Relaxed structures: In2Al2P3As

One point defect at a time was put into strained In2Al2P3As: P-on-Al antisite (next to 2 As and 2 P); Al vacancy (next to 4 P); As vacancy. The perfect cell has 32 atoms. Its lattice was held, and the atoms relaxed.

In2Al2P3As (P1), under +0.5% of biaxial strain in the (001) plane (on the ordered crystal's own axes), relaxed in PBEsol:
32
Lattice="5.8476 -0.355 6.8558 4.6591 7.7911 -0.0114 -8.1912 -0.355 6.8785" pbc="T T T"
As -0.101 2.096 1.167
In 2.363 2.842 1.676
P 2.267 4.94 3.101
In -1.172 1.771 3.524
In 4.667 5.667 3.513
P 5.934 3.924 4.849
P 0.094 0.029 4.86
P -1.086 3.924 4.86
Al -4.668 0.712 5.186
Al 2.351 0.712 5.175
Al 1.171 4.608 5.175
P -4.635 2.849 6.313
P 2.384 2.849 6.302
P 1.204 6.744 6.302
P 8.223 6.744 6.291
Al -2.399 3.527 6.785
Al 4.62 3.527 6.774
Al 3.44 7.422 6.774
As -1.273 1.741 8.034
As -2.453 5.637 8.034
As 4.566 5.637 8.023
In 1.191 2.487 8.543
In 0.011 6.383 8.543
In 7.03 6.383 8.532
P -4.744 0.689 9.98
P 2.276 0.689 9.968
P 1.095 4.585 9.968
In -2.344 1.416 10.391
In 3.495 5.312 10.38
P -1.077 -0.326 11.727
Al -0.001 4.253 12.042
Al 2.268 7.067 13.641

A neutral P-on-Al antisite (next to 2 As and 2 P) in In2Al2P3As (P1), under +0.5% of biaxial strain in the (001) plane (on the ordered crystal's own axes), 32-atom cell, relaxed in PBEsol:
32
Lattice="5.8476 -0.355 6.8558 4.6591 7.7911 -0.0114 -8.1912 -0.355 6.8785" pbc="T T T"
As -0.127 2.116 1.203
In 2.352 2.839 1.66
P 2.237 4.931 3.095
In 4.647 5.658 3.479
In -1.184 1.753 3.576
P 5.922 3.94 4.836
P 0.118 0.006 4.854
P -1.122 3.913 4.942
Al -4.678 0.71 5.174
Al 2.368 0.709 5.162
Al 1.165 4.605 5.195
P -4.704 2.835 6.267
P 2.393 2.845 6.285
P 8.226 6.744 6.288
P 1.215 6.751 6.288
Al 5.786 -0.322 6.772
P -2.405 3.525 6.825
Al 4.623 3.529 6.771
Al 3.467 7.376 6.762
As -1.193 1.685 8.018
As -2.423 5.723 8.022
As 4.555 5.607 8.058
In 1.241 2.482 8.535
In 0.051 6.412 8.537
In 7.017 6.379 8.52
P -4.72 0.712 9.972
P 2.283 0.676 9.971
P 1.079 4.577 9.953
In -2.319 1.439 10.371
In 3.46 5.304 10.425
P -1.086 -0.316 11.726
Al -0.018 4.26 12.026

A neutral Al vacancy (next to 4 P) in In2Al2P3As (P1), under +0.5% of biaxial strain in the (001) plane (on the ordered crystal's own axes), 32-atom cell, spin-polarized, relaxed in PBEsol:
31
Lattice="5.8476 -0.355 6.8558 4.6591 7.7911 -0.0114 -8.1912 -0.355 6.8785" pbc="T T T"
As -0.096 2.092 1.17
In 2.393 2.776 1.774
P 2.261 4.966 3.096
P 3.326 1.01 3.397
In -1.128 1.708 3.557
In 4.654 5.759 3.575
P -1.094 3.92 4.845
P 5.933 3.924 4.819
P 0.272 0.102 4.924
Al -4.661 0.715 5.161
Al 1.166 4.641 5.198
P 2.37 2.842 6.192
P 8.242 6.721 6.191
P 1.178 6.779 6.348
P -4.635 2.809 6.361
Al 4.594 3.5 6.73
Al 3.455 7.427 6.706
Al -2.398 3.531 6.786
As -1.277 1.726 8.035
As 4.559 5.631 7.996
As -2.463 5.646 8.058
In 1.226 2.481 8.443
In 7.062 6.39 8.421
In -0.007 6.475 8.641
P 2.287 0.68 9.924
P 1.083 4.56 9.943
In -2.44 1.397 10.379
In 3.48 5.304 10.358
P -1.077 -0.317 11.69
Al 0.018 4.217 12.056
Al 2.254 7.069 13.606

A neutral As vacancy in In2Al2P3As (P1), under +0.5% of biaxial strain in the (001) plane (on the ordered crystal's own axes), 32-atom cell, spin-polarized, relaxed in PBEsol:
31
Lattice="5.8476 -0.355 6.8558 4.6591 7.7911 -0.0114 -8.1912 -0.355 6.8785" pbc="T T T"
As -0.089 2.096 1.19
In 2.379 2.831 1.737
P 2.272 4.96 3.135
In -1.22 1.73 3.536
In 4.662 5.665 3.67
P 5.985 3.738 4.681
P -1.048 3.88 4.92
P 0.05 0.079 5.029
Al -4.661 0.691 5.177
Al 2.368 0.744 5.179
Al 1.217 4.615 5.224
P 8.213 6.74 6.289
P -4.627 2.829 6.353
P 2.367 2.842 6.353
P 1.206 6.766 6.358
Al 4.653 3.461 6.672
Al -2.499 3.758 6.736
Al -1.263 -0.343 7.027
As 4.615 5.567 8.019
As -2.487 5.73 8.133
In 0.863 2.458 8.493
In 0.01 6.408 8.604
In 7.05 6.411 8.558
In -2.053 1.29 9.795
P 2.205 0.745 9.938
P -4.637 0.726 10.002
P 1.101 4.563 9.971
In 3.515 5.268 10.391
P -1.071 -0.297 11.647
Al -0.025 4.247 12.025
Al -2.399 -0.68 13.583
